Computed properties of SnHg5Se3TeS2 (Cm)

SnHg5Se3TeS2 was modelled from SnGe5Se3Te3 (Cm; itself made from Ge2SeTe by substitution) by replacing 66.7% of the Te by S in an ordered pattern, then replacing Ge by Hg.

Method
GPAW relaxed the cell in PBEsol, with GPAW's PBE PAW data sets, plane waves to 550 eV, Gaussian smearing of 0.1 eV.

Computing times, on virtual CPUs of a shared Intel Xeon server
Method | k-points | One run
PBEsol (GPAW) | 8×8×3 | 5.5 min on 8 CPUs
r2SCAN (VASP) | 8×8×3 | not given
One run is the wall time to compute the 12-atom cell from scratch, at fixed geometry with those k-points, plus any analysis of its bands, orbitals and charges, which differs between methods.

A machine-learned potential finds that this structure, once disturbed, distorts and gains at least 22 meV per atom. The formation energy's elemental references include the S8 molecule. The density of states is a broadened average over interpolated bands, and can be 20% or more from the value at the Fermi level itself.

Structure
The crystal is monoclinic (Cm). Its primitive cell in fractional coordinates:
a, b, c = 6.991, 6.991, 11.356 Å; α, β, γ = 113.38°, 113.38°, 33.58°
Hg 0.9883 0.9883 0.2405
Hg 0.6604 0.6604 0.0739
Hg 0.6696 0.6696 0.5907
Hg 0.3418 0.3418 0.4242
Hg 0.3445 0.3445 0.9198
Se 0.3305 0.3305 0.1513
Se 0.9979 0.9979 0.5067
Se 0.6616 0.6616 0.8287
Sn 0.9952 0.9952 0.7546
S 0.0005 0.0005 0.9897
S 0.3428 0.3428 0.685
Te 0.667 0.667 0.3349

Properties
Formation energy (eV/atom): PBEsol gives −0.205
Volume per atom (Å³): PBEsol gives 23.28
Density of states within 0.4 eV of E_F (states/eV per atom): PBEsol gives 0.26

It has no band gap in PBEsol. The machine-learned potential PET-MAD-S 1.6 has no result, as it relaxes the parent to another structure.